Relaxed structures: Sr2VGeO6

Shear strain was applied to Sr2VGeO6 between [001] and [110]. The strain is the decrease of the right angle between them, in hundredths of a radian. Only the atoms relaxed in the strained cells.

Sr2VGeO6 (Fm-3m), spin-polarized, relaxed in r2SCAN (VASP):
{"group": "Fm-3m", "cell": {"a": 7.668}, "sites": [["Ge", "4b", 0, 0, 0.5], ["O", "24e", 0, 0, 0.2527], ["Sr", "8c", 0.25, 0.25, 0.25], ["V", "4a", 0, 0, 0]]}

Sr2VGeO6 (Fm-3m), +0.75% shear strain between [001] and [110], spin-polarized, relaxed in r2SCAN (VASP) (doubtful):
{"group": "C2/m", "cell": {"a": 9.358, "b": 5.422, "c": 5.422, "beta": 124.98}, "sites": [["Ge", "2c", 0, 0, 0.5], ["O", "4i", 0.2479, 0.5, 0.2519], ["O", "8j", 0.0008, 0.2449, 0.7462], ["Sr", "4i", 0.2499, 0.5, 0.7504], ["V", "2b", 0, 0.5, 0]]}

Sr2VGeO6 (Fm-3m), +1.5% shear strain between [001] and [110], spin-polarized, relaxed in r2SCAN (VASP):
{"group": "C2/m", "cell": {"a": 9.325, "b": 5.422, "c": 5.422, "beta": 124.69}, "sites": [["Ge", "2c", 0, 0, 0.5], ["O", "4i", 0.2473, 0, 0.7473], ["O", "8j", 0, 0.2473, 0.2527], ["Sr", "4i", 0.25, 0, 0.2501], ["V", "2b", 0, 0.5, 0]]}

Sr2VGeO6 (Fm-3m), +1.5% shear strain between [001] and [110], spin-polarized, relaxed in PBEsol (VASP):
{"group": "C2/m", "cell": {"a": 9.296, "b": 5.405, "c": 5.405, "beta": 124.69}, "sites": [["Ge", "2c", 0, 0, 0.5], ["O", "4i", 0.248, 0, 0.7479], ["O", "8j", 0.0001, 0.248, 0.2521], ["Sr", "4i", 0.25, 0.5, 0.75], ["V", "2b", 0, 0.5, 0]]}

Sr2VGeO6 (Fm-3m), +2.25% shear strain between [001] and [110], spin-polarized, relaxed in r2SCAN (VASP) (doubtful):
{"group": "C2/m", "cell": {"a": 9.292, "b": 5.422, "c": 5.422, "beta": 124.4}, "sites": [["Ge", "2c", 0, 0, 0.5], ["O", "4i", 0.2444, 0, 0.7423], ["O", "8j", 0.0006, 0.2488, 0.7494], ["Sr", "4i", 0.25, 0, 0.2499], ["V", "2b", 0, 0.5, 0]]}

Sr2VGeO6 (Fm-3m), +2.25% shear strain between [001] and [110], spin-polarized, relaxed in PBEsol (VASP):
{"group": "C2/m", "cell": {"a": 9.263, "b": 5.405, "c": 5.405, "beta": 124.4}, "sites": [["Ge", "2c", 0, 0, 0.5], ["O", "4i", 0.2478, 0, 0.7477], ["O", "8j", 0.0002, 0.2481, 0.2521], ["Sr", "4i", 0.25, 0.5, 0.7501], ["V", "2b", 0, 0.5, 0]]}
